Crystal record: Sn2GeSiO8 (Pmmm)

The starting structure is that of SnO2 (P4_2/mnm), with 1/4 of the Sn replaced by Si and 1/4 of the Sn replaced by Ge in one ordered arrangement.

How was it computed?
Structure relaxed by PBE in the program VASP. Also run on that structure: the hybrid HSE06@PBE (GPAW) and r2SCAN (VASP). Relaxed separately: the machine-learned potential SevenNet-l3i5.

Computing times, on virtual CPUs of a shared server
Method | k-points | One run
PBE (VASP) | 8×4×4 | not given
r2SCAN (VASP) | 8×4×4 | not given
HSE06@PBE (GPAW) | 5×2×2 | 3.6 min on 2 CPUs
SevenNet-l3i5 | n/a | 1 s on 1 CPU
One run is the wall time to compute the 12-atom cell from scratch, at fixed geometry with those k-points, plus any analysis of its bands, orbitals and charges, which differs between methods.

Where are the atoms?
Orthorhombic, Pmmm (No. 47), with a = 3.035 Å, b = 6.424 Å, c = 6.579 Å
O 2t (1/2, 1/2, 0.325), 2m (0, 0.291, 0), 2s (1/2, 0, 0.184), 2n (0, 0.218, 1/2)
Si 1g (0, 1/2, 1/2)
Ge 1a (0, 0, 0)
Sn 1f (1/2, 1/2, 0), 1d (1/2, 0, 1/2)

Si has 6 O at 1.81 to 1.91 Å; Sn has 6 O at 2.03 to 2.14 Å; Ge has 6 O at 1.87 to 1.94 Å.

What is known of its stability?
At 0 K, SevenNet-l3i5 finds no imaginary vibration in a supercell of 24 atoms.

What does the calculation predict?
Band gap (eV): PBE gives 1.11, HSE06@PBE gives 2.90, r2SCAN gives 1.75
Formation energy (eV/atom): PBE gives −1.775, SevenNet-l3i5 gives −1.771
Volume per atom (Å³): PBE gives 10.69, SevenNet-l3i5 gives 10.65
Bulk modulus (GPa): SevenNet-l3i5 gives 210
Harmonic-mean electron mass (m_e): PBE gives 0.208
Harmonic-mean hole mass (m_e): PBE gives 1.55

In PBE the gap is direct; the valence edge is mainly O p; the conduction edge is mainly Sn s and O s.